Computed properties of Ti2CuAl3 (P3m1)

The starting structure is that of Ti (P6_3/mmc), with 1/2 of the Ti replaced by Al and 1/6 of the Ti replaced by Cu in one ordered arrangement.

r2SCAN: meta-GGA DFT (VASP), gave the structure
MACE-MPA-0: machine-learned potential, relaxed for itself

Computing times, on virtual CPUs of a shared Intel Xeon server
Method | k-points | One run
r2SCAN (VASP) | 16×16×3 | not given
r2SCAN (GPAW) | 16×16×3 | 2.3 min on 4 CPUs
r2SCAN-L (VASP) | 16×16×3 | not given
r2SCAN+rVV10 (VASP) | 16×16×3 | not given
MACE-MPA-0 | n/a | under 1 s on 1 CPU
One run is the wall time to compute the 6-atom cell from scratch, at fixed geometry with those k-points, plus any analysis of its bands, orbitals and charges, which differs between methods.

The density of states is a broadened average over interpolated bands, and can be 20% or more from the value at the Fermi level itself.

The crystal is trigonal (P3m1). Its primitive cell in fractional coordinates:
a, b, c = 2.836, 2.836, 13.281 Å; α, β, γ = 90°, 90°, 120°
Al 0.6667 0.3333 0.2608
Al 0.3333 0.6667 0.7471
Al 0.6667 0.3333 0.9165
Ti 0.3333 0.6667 0.0875
Ti 0.6667 0.3333 0.577
Cu 0.3333 0.6667 0.411

Property | Method and value
Formation energy (eV/atom) | r2SCAN gives −0.157, MACE-MPA-0 gives −0.145
Bulk modulus (GPa) | MACE-MPA-0 gives 94
Density of states within 0.4 eV of E_F (states/eV per atom) | r2SCAN gives 0.66

At 0 K, MACE-MPA-0 finds no imaginary vibration in a supercell of 24 atoms.